Relaxed structures: NaScZn4As4

One point defect at a time was put into NaScZn4As4: Zn-on-As antisite (next to 1 Na, 2 Sc and 4 Zn); Zn vacancy (7-fold site). The perfect cell has 30 atoms. Its lattice was held, and the atoms relaxed.

NaScZn4As4 (P-1), relaxed in PBEsol:
{"group": "P-1", "cell": {"a": 4.048, "b": 6.664, "c": 7.075, "alpha": 88.66, "beta": 90.0, "gamma": 90.0}, "sites": [["As", "2i", 0.0001, 0.7606, 0.6762], ["As", "2i", 0.499, 0.2704, 0.8445], ["Na", "1h", 0.5, 0.5, 0.5], ["Sc", "1c", 0, 0.5, 0], ["Zn", "2i", 0.0012, 0.8548, 0.3333], ["Zn", "2i", 0.5, 0.8816, 0.8319]]}

A neutral Zn-on-As antisite (next to 1 Na, 2 Sc and 4 Zn) in NaScZn4As4 (P-1), 30-atom cell, relaxed in PBEsol:
30
Lattice="-0.0817 -4.0481 -6.6635 7.075 4.0481 0.0785 0.0817 -8.0961 6.6635" pbc="T T T"
As 2.2 -4.036 -5.042
As 5.899 -2.007 -4.801
Sc -0.041 -8.006 -3.381
Na 3.497 -6.057 -3.261
Na 3.484 -2.038 -3.273
Sc 7.03 -0.004 -3.243
As 1.063 -2.071 -1.757
As 1.08 -6.03 -1.748
As 4.817 -4.052 -1.499
As 4.713 -0.015 -1.508
Zn 2.245 -8.146 -0.993
Zn 2.248 0.013 -0.988
Zn 2.38 -4.052 -0.909
Zn 5.931 -6.114 -0.785
Zn 5.888 -2.003 -0.673
Zn 5.852 2.001 -0.728
Zn 1.262 -10.098 0.661
Zn 1.215 -6.059 0.818
Zn 1.208 -2.034 0.817
Zn 4.68 -8.073 1.018
Zn 4.702 -0.012 1.044
Zn 4.771 -4.024 1.05
As 2.278 -8.079 1.674
As 2.344 -4.047 1.653
As 6.058 -6.085 1.785
As 6.029 -1.996 1.931
Na 3.644 -6.071 3.367
Sc 7.105 -4.131 3.429
Zn 1.18 -6.078 4.754
As 4.819 -4.061 5.14

A neutral Zn vacancy (7-fold site) in NaScZn4As4 (P-1), 30-atom cell, relaxed in PBEsol:
29
Lattice="-0.0817 -4.0481 -6.6635 7.075 4.0481 0.0785 0.0817 -8.0961 6.6635" pbc="T T T"
As 2.245 -4.063 -5.07
As 5.911 -2.022 -4.821
Na 3.457 -1.982 -3.332
Sc 7.029 -0.014 -3.254
As 1.074 -6.065 -1.871
As 1.073 -2.038 -1.766
As 4.747 -4.031 -1.534
As 4.769 -0.022 -1.514
Zn 2.332 0.007 -0.952
Zn 2.279 -7.981 -0.887
Zn 2.307 -4.144 -0.915
Zn 5.861 -6.051 -0.709
Zn 5.965 -2.047 -0.708
Zn 5.86 2.035 -0.735
Zn 1.244 -10.066 0.861
Zn 1.239 -2.093 0.851
Zn 4.649 -8.097 1.055
Zn 4.701 -3.991 1.067
Zn 4.786 -0.074 1.061
As 2.214 -7.923 1.574
As 2.237 -4.225 1.551
As 6.217 -2.042 1.77
As 6 -6.079 1.864
Sc 0.048 -8.087 3.348
Sc 0.047 -4.04 3.317
Na 3.633 -2.071 3.289
Na 3.579 -6.06 3.403
As 1.153 -6.049 4.91
As 4.819 -4.03 5.148
